Relaxed structures: GaBP2

Biaxial strain was applied to GaBP2 in the (0001) plane. Positive strain is tensile. Indices refer to the conventional cell of the ordered crystal (R3m). On the cubic axes of the simpler crystal in which B and Ga aren't told apart, (0001) is of the type {111}. The atoms and the rest of the lattice relaxed, so that the only stress is the imposed one.

GaBP2 (R3m), relaxed in PBE+D3 (CP2K):
{"group": "R3m", "cell": {"a": 3.53, "c": 17.684}, "sites": [["B", "3a", 0, 0, 0.5018], ["Ga", "3a", 0, 0, 0.0014], ["P", "3a", 0, 0, 0.1342], ["P", "3a", 0, 0, 0.6126]]}

GaBP2 (R3m), -1.6% biaxial strain in the (0001) plane, relaxed in PBE (VASP):
{"group": "R3m", "cell": {"a": 3.489, "c": 17.83}, "sites": [["B", "3a", 0, 0, 0.4982], ["Ga", "3a", 0, 0, 0.998], ["P", "3a", 0, 0, 0.388], ["P", "3a", 0, 0, 0.8658]]}

GaBP2 (R3m), -0.8% biaxial strain in the (0001) plane, relaxed in PBE (VASP):
{"group": "R3m", "cell": {"a": 3.517, "c": 17.782}, "sites": [["B", "3a", 0, 0, 0.5019], ["Ga", "3a", 0, 0, 0.0016], ["P", "3a", 0, 0, 0.1342], ["P", "3a", 0, 0, 0.6124]]}

GaBP2 (R3m), +0.8% biaxial strain in the (0001) plane, relaxed in PBE (VASP):
{"group": "R3m", "cell": {"a": 3.574, "c": 17.688}, "sites": [["B", "3a", 0, 0, 0.498], ["Ga", "3a", 0, 0, 0.9993], ["P", "3a", 0, 0, 0.3869], ["P", "3a", 0, 0, 0.8658]]}

GaBP2 (R3m), +1.6% biaxial strain in the (0001) plane, relaxed in PBE (VASP):
{"group": "R3m", "cell": {"a": 3.602, "c": 17.643}, "sites": [["B", "3a", 0, 0, 0.498], ["Ga", "3a", 0, 0, 0.9997], ["P", "3a", 0, 0, 0.3866], ["P", "3a", 0, 0, 0.8658]]}

GaBP2 (R3m), +1.6% biaxial strain in the (0001) plane, relaxed in PBEsol+D3(BJ) (GPAW):
{"group": "R3m", "cell": {"a": 3.551, "c": 17.528}, "sites": [["B", "3a", 0, 0, 0.4986], ["Ga", "3a", 0, 0, 0.9987], ["P", "3a", 0, 0, 0.3876], ["P", "3a", 0, 0, 0.8652]]}

GaBP2 (R3m), +1.6% biaxial strain in the (0001) plane, relaxed in PBE+D3 (CP2K):
{"group": "R3m", "cell": {"a": 3.586, "c": 17.594}, "sites": [["B", "3a", 0, 0, 0.4981], ["Ga", "3a", 0, 0, 0.9993], ["P", "3a", 0, 0, 0.3867], ["P", "3a", 0, 0, 0.8658]]}

GaBP2 (R3m), +1.6% biaxial strain in the (0001) plane, other dimensions held, relaxed in PBE (VASP):
{"group": "R3m", "cell": {"a": 3.602, "c": 17.735}, "sites": [["B", "3a", 0, 0, 0.4978], ["Ga", "3a", 0, 0, 0.9996], ["P", "3a", 0, 0, 0.3867], ["P", "3a", 0, 0, 0.8658]]}
